Relaxed structures: Fe5Co3PtNi

In Fe5Co3PtNi, every Fe atom was replaced by Mn, Cu or Ru. Each began in the structure of Fe5Co3PtNi, and the atoms and the lattice relaxed within its symmetry.

Ru5Co3PtNi (P4mm), held on the lattice of Fe5Co3PtNi, spin-polarized, relaxed in PBEsol (VASP):
{"group": "P4mm", "cell": {"a": 2.688, "c": 15.855}, "sites": [["Co", "1b", 0.5, 0.5, 0.0948], ["Co", "1b", 0.5, 0.5, 0.2893], ["Co", "1b", 0.5, 0.5, 0.7117], ["Ni", "1b", 0.5, 0.5, 0.9037], ["Pt", "1b", 0.5, 0.5, 0.5004], ["Ru", "1a", 0, 0, 0.1915], ["Ru", "1a", 0, 0, 0.3837], ["Ru", "1a", 0, 0, 0.6169], ["Ru", "1a", 0, 0, 0.8084], ["Ru", "1a", 0, 0, 0.9996]]}
